Monoclinic Au3CuSn2Sb2 from first principles

This crystal was built from Au3CuSn4 (P2/m; itself made from AuSn by substitution) by making a 2 + 2 superlattice of Sn and Sb (010) planes ({11-20} on the underlying hexagonal axes).

Structure relaxed by r2SCAN in the program VASP. Relaxed separately: PBE (GPAW) and the machine-learned potential PET-OMAD-S.

Computing times, on virtual CPUs of a shared server
Method | k-points | One run
r2SCAN (VASP) | 6×4×4 | not given
r2SCAN (GPAW) | 6×4×4 | 12 min on 8 CPUs
PBE (GPAW) | 6×4×4 | 5.6 min on 8 CPUs
r2SCAN+rVV10 (VASP) | 6×4×4 | not given
PET-OMAD-S | n/a | under 1 s on 1 CPU
One run is the wall time to compute the 16-atom cell from scratch, at fixed geometry with those k-points, plus any analysis of its bands, orbitals and charges, which differs between methods.

The density of states is a broadened average over interpolated bands, and can be 20% or more from the value at the Fermi level itself.

The crystal is monoclinic (P2). Its primitive cell in POSCAR format:
Au3CuSn2Sb2
1.0
0.0362 -5.4476 0
-7.533 0.0009 0
0 0 -8.7162
Cu Sb Sn Au
2 4 4 6
Direct
0.5 0 0.9955
0.5 0 0.5051
0.7273 0.8403 0.7524
0.2591 0.6796 0.4982
0.7409 0.3204 0.4982
0.2727 0.1597 0.7524
0.7281 0.8442 0.2476
0.2533 0.6753 0.0019
0.7467 0.3247 0.0019
0.2719 0.1558 0.2476
0 0 0.003
0 0 0.4924
0.5 0.5 0.7543
0.5 0.5 0.2473
0 0.5 0.7532
0 0.5 0.2488

At 0 K, PET-OMAD-S finds no imaginary vibration in a supercell of 32 atoms.

Formation energy (eV/atom): r2SCAN gives −0.048, PBE gives −0.091, PET-OMAD-S gives −0.097
Volume per atom (Å³): r2SCAN gives 22.35, PBE gives 23.06, PET-OMAD-S gives 21.78
Bulk modulus (GPa): PET-OMAD-S gives 90
Density of states within 0.4 eV of E_F (states/eV per atom): r2SCAN gives 0.39, PBE gives 0.42

It has no band gap in r2SCAN.